Computed properties of In2HfZn3 (P4/mmm)

In2HfZn3 was built from Mg2HfZn3 (P4/mmm) by replacing Mg by In.

We optimised the atoms and lattice with plane-wave r2SCAN in our DFT code, keeping the symmetry. For comparison we relaxed it with the hybrid HSE06 (our DFT code) and the machine-learned potential PET-OMAD-S.

Computing times, on virtual CPUs of a shared AMD EPYC server
Method | k-points | One run
r2SCAN (our DFT code) | 13×13×4 | 57 s on 1 CPU
r2SCAN (GPAW) | 13×13×4 | not given
mBEEF (VASP) | 13×13×4 | not given
r2SCAN+SOC (our DFT code) | 13×13×4 | 54 s on 2 CPUs
HSE06 (our DFT code) | 11×11×3 | 32 s on 6 CPUs
PET-OMAD-S | n/a | under 1 s on 1 CPU
One run is the wall time to compute the 6-atom cell from scratch, at fixed geometry with those k-points, plus any analysis of its bands, orbitals and charges, which differs between methods.

A machine-learned potential finds that this structure, once disturbed, distorts and gains at least 25 meV per atom. HSE06 tends to make a metal's bands too wide and its moments too large, so a GGA is often nearer to measurement. The density of states is a broadened average over interpolated bands, and can be 20% or more from the value at the Fermi level itself.

The crystal is tetragonal, P4/mmm (No. 123), with a = 3.419 Å, c = 9.773 Å. Its sites are In 2g (0, 0, 0.329); Zn 1d (1/2, 1/2, 1/2), 2h (1/2, 1/2, 0.159); Hf 1a (0, 0, 0).

Property | Method and value
Formation energy (eV/atom) | r2SCAN gives 0.040, HSE06 gives 0.037, PET-OMAD-S gives 0.013
Volume per atom (Å³) | r2SCAN gives 19.04, HSE06 gives 19.62, PET-OMAD-S gives 18.66
Bulk modulus (GPa) | PET-OMAD-S gives 74
Density of states at E_F (states/eV per atom) | r2SCAN gives 0.36, HSE06 gives 0.34
Highest phonon at Γ (cm⁻¹) | r2SCAN gives 140, HSE06 gives 138, PET-OMAD-S gives 146

It has no band gap in r2SCAN. It has none in HSE06 either.

At 0 K, r2SCAN finds no imaginary vibration at the zone centre, though PET-OMAD-S finds a vibration that is very soft or unstable. In r2SCAN it is unstable against its elements.